Relaxed structures: Mg2CeNi9

In Mg2CeNi9, one Ni atom in 36 (site 1 of 3) was replaced by Fe or Co. All runs used one cell of 48 atoms, in which the atoms and the lattice relaxed.

Mg2CeNi9 (R-3m), spin-polarized, relaxed in PBEsol:
{"group": "R-3m", "cell": {"a": 4.782, "c": 23.44}, "sites": [["Ce", "3a", 0, 0, 0], ["Mg", "6c", 0, 0, 0.1444], ["Ni", "3b", 0, 0, 0.5], ["Ni", "6c", 0, 0, 0.3337], ["Ni", "18h", 0.0023, 0.5012, 0.9151]]}

Mg2CeNi9 (R-3m), spin-polarized, relaxed in r2SCAN (doubtful):
{"group": "R-3m", "cell": {"a": 4.812, "c": 23.493}, "sites": [["Ce", "3a", 0, 0, 0], ["Mg", "6c", 0, 0, 0.1447], ["Ni", "3b", 0, 0, 0.5], ["Ni", "6c", 0, 0, 0.3341], ["Ni", "18h", 0.0031, 0.5015, 0.9152]]}

Fe substituting for Ni (site 1 of 3) in Mg2CeNi9 (R-3m), 1 in 36, spin-polarized, relaxed in PBEsol:
{"group": "R-3m", "cell": {"a": 9.583, "c": 23.387}, "sites": [["Ce", "3b", 0, 0, 0.5], ["Ce", "9d", 0, 0.5, 0.5], ["Fe", "3a", 0, 0, 0], ["Mg", "6c", 0, 0, 0.3559], ["Mg", "18h", 0.0034, 0.5017, 0.3557], ["Ni", "6c", 0, 0, 0.1654], ["Ni", "9e", 0, 0.5, 0], ["Ni", "18h", 0.0004, 0.5002, 0.1663], ["Ni", "18h", 0.0827, 0.1653, 0.2512], ["Ni", "18h", 0.0844, 0.1688, 0.0803], ["Ni", "36i", 0.001, 0.2506, 0.5848]]}

Fe substituting for Ni (site 1 of 3) in Mg2CeNi9 (R-3m), 1 in 36, spin-polarized, relaxed in r2SCAN (doubtful):
{"group": "R-3m", "cell": {"a": 9.657, "c": 23.424}, "sites": [["Ce", "3b", 0, 0, 0.5], ["Ce", "9d", 0, 0.5, 0.5], ["Fe", "3a", 0, 0, 0], ["Mg", "6c", 0, 0, 0.3558], ["Mg", "18h", 0.0047, 0.5024, 0.3554], ["Ni", "6c", 0, 0, 0.1652], ["Ni", "9e", 0, 0.5, 0], ["Ni", "18h", 0.0002, 0.5001, 0.166], ["Ni", "18h", 0.0825, 0.165, 0.2511], ["Ni", "18h", 0.0849, 0.1699, 0.0806], ["Ni", "36i", 0.0013, 0.2508, 0.5847]]}

Co substituting for Ni (site 1 of 3) in Mg2CeNi9 (R-3m), 1 in 36, spin-polarized, relaxed in PBEsol:
{"group": "R-3m", "cell": {"a": 9.564, "c": 23.427}, "sites": [["Ce", "3b", 0, 0, 0.5], ["Ce", "9d", 0, 0.5, 0.5], ["Co", "3a", 0, 0, 0], ["Mg", "6c", 0, 0, 0.3556], ["Mg", "18h", 0.0007, 0.5004, 0.3555], ["Ni", "6c", 0, 0, 0.1659], ["Ni", "9e", 0, 0.5, 0], ["Ni", "18h", 0.0002, 0.5001, 0.1663], ["Ni", "18h", 0.0827, 0.1655, 0.2514], ["Ni", "18h", 0.084, 0.1679, 0.0809], ["Ni", "36i", 0.0011, 0.2506, 0.5849]]}

Co substituting for Ni (site 1 of 3) in Mg2CeNi9 (R-3m), 1 in 36, spin-polarized, relaxed in r2SCAN (doubtful):
{"group": "R-3m", "cell": {"a": 9.645, "c": 23.433}, "sites": [["Ce", "3b", 0, 0, 0.5], ["Ce", "9d", 0, 0.5, 0.5], ["Co", "3a", 0, 0, 0], ["Mg", "6c", 0, 0, 0.3555], ["Mg", "18h", 0.0028, 0.5014, 0.3553], ["Ni", "6c", 0, 0, 0.1652], ["Ni", "9e", 0, 0.5, 0], ["Ni", "18h", 0.0002, 0.5001, 0.8339], ["Ni", "18h", 0.0825, 0.1651, 0.2511], ["Ni", "18h", 0.0846, 0.1693, 0.0807], ["Ni", "36i", 0.0013, 0.2507, 0.5847]]}
